Relaxed structures: TiVN

Films of TiVN were cut with (001) or (100) faces. Each has the bulk's composition, and bare surfaces. Indices refer to the conventional cell of the ordered crystal (P21/c). The in-plane lattice was held at the bulk's, and all atoms relaxed.

TiVN (P21/c), relaxed in PBEsol (Quantum ESPRESSO):
{"group": "P2_1/c", "cell": {"a": 4.987, "b": 4.587, "c": 5.756, "beta": 90.1}, "sites": [["N", "4e", 0.2606, 0.0047, 0.873], ["Ti", "4e", 0.0833, 0.7471, 0.6261], ["V", "4e", 0.4211, 0.2447, 0.6163]]}

The (001) surface of TiVN (P21/c), 8.6 Å film, relaxed in r2SCAN (VASP):
18
Lattice="5.0115 0 0 0 4.6079 0 0 0 20.2227" pbc="T T F"
Ti 4.728 1.26 6.435
N 1.317 2.304 6.51
V 2.784 3.421 6.716
V 2.126 1.089 7.873
N 3.738 2.288 7.903
Ti 0.398 3.511 7.893
N 1.297 0.021 9.385
Ti 4.585 1.153 9.373
V 2.886 3.406 9.434
V 2.105 1.202 10.789
Ti 0.406 3.455 10.85
N 3.694 4.587 10.838
Ti 4.594 1.096 12.329
N 1.253 2.32 12.32
V 2.865 3.519 12.35
V 2.207 1.187 13.507
N 3.674 2.304 13.713
Ti 0.263 3.348 13.788

The (001) surface of TiVN (P21/c), 8.6 Å film, relaxed in PBEsol (Quantum ESPRESSO):
18
Lattice="4.9872 0 0 0 4.5873 0 0 0 20.2227" pbc="T T F"
Ti 4.67 1.281 6.486
N 1.288 2.297 6.549
V 2.759 3.393 6.739
V 2.109 1.105 7.904
Ti 0.38 3.507 7.916
N 3.71 2.293 7.951
N 1.284 0.026 9.389
Ti 4.562 1.148 9.383
V 2.866 3.415 9.431
V 2.101 1.172 10.791
Ti 0.405 3.439 10.839
N 3.683 4.561 10.834
Ti 4.587 1.08 12.307
N 1.257 2.295 12.272
V 2.858 3.482 12.319
V 2.208 1.195 13.484
N 3.679 2.29 13.673
Ti 0.296 3.307 13.737

The (100) surface of TiVN (P21/c), 10.0 Å film, relaxed in r2SCAN (VASP):
24
Lattice="4.6079 0 0 0 5.8313 0 0 0 22.1501" pbc="T T F"
Ti 3.677 1.111 6.749
Ti 3.234 4.026 6.749
N 2.18 2.278 7.232
N 0.124 5.193 7.232
V 1.271 0.6 8.183
V 1.033 3.516 8.183
V 3.543 2.252 8.98
V 3.369 5.167 8.98
N 0.022 0.741 9.757
N 2.282 3.656 9.757
Ti 1.183 2.18 10.674
Ti 1.121 5.095 10.674
Ti 3.487 0.718 11.476
Ti 3.425 3.634 11.476
N 2.325 2.157 12.393
N 4.586 5.073 12.393
V 1.239 0.646 13.17
V 1.065 3.562 13.17
V 3.575 2.298 13.967
V 3.337 5.213 13.967
N 4.484 0.62 14.918
N 2.428 3.536 14.918
Ti 1.374 1.787 15.401
Ti 0.93 4.703 15.401

The (100) surface of TiVN (P21/c), 10.0 Å film, relaxed in PBEsol (Quantum ESPRESSO):
24
Lattice="4.5873 0 0 0 5.7561 0 0 0 22.1501" pbc="T T F"
Ti 3.664 1.075 6.772
Ti 3.217 3.953 6.772
N 2.174 2.229 7.268
N 0.12 5.108 7.268
V 1.261 0.597 8.202
V 1.033 3.475 8.202
V 3.511 2.226 8.993
V 3.37 5.104 8.993
N 0.014 0.739 9.767
N 2.279 3.618 9.767
Ti 1.181 2.149 10.67
Ti 1.112 5.027 10.67
Ti 3.475 0.711 11.48
Ti 3.406 3.589 11.48
N 2.308 2.121 12.383
N 4.573 4.999 12.383
V 1.217 0.634 13.158
V 1.076 3.512 13.158
V 3.554 2.263 13.948
V 3.327 5.141 13.948
N 4.468 0.631 14.882
N 2.413 3.509 14.882
Ti 1.371 1.785 15.378
Ti 0.923 4.663 15.378
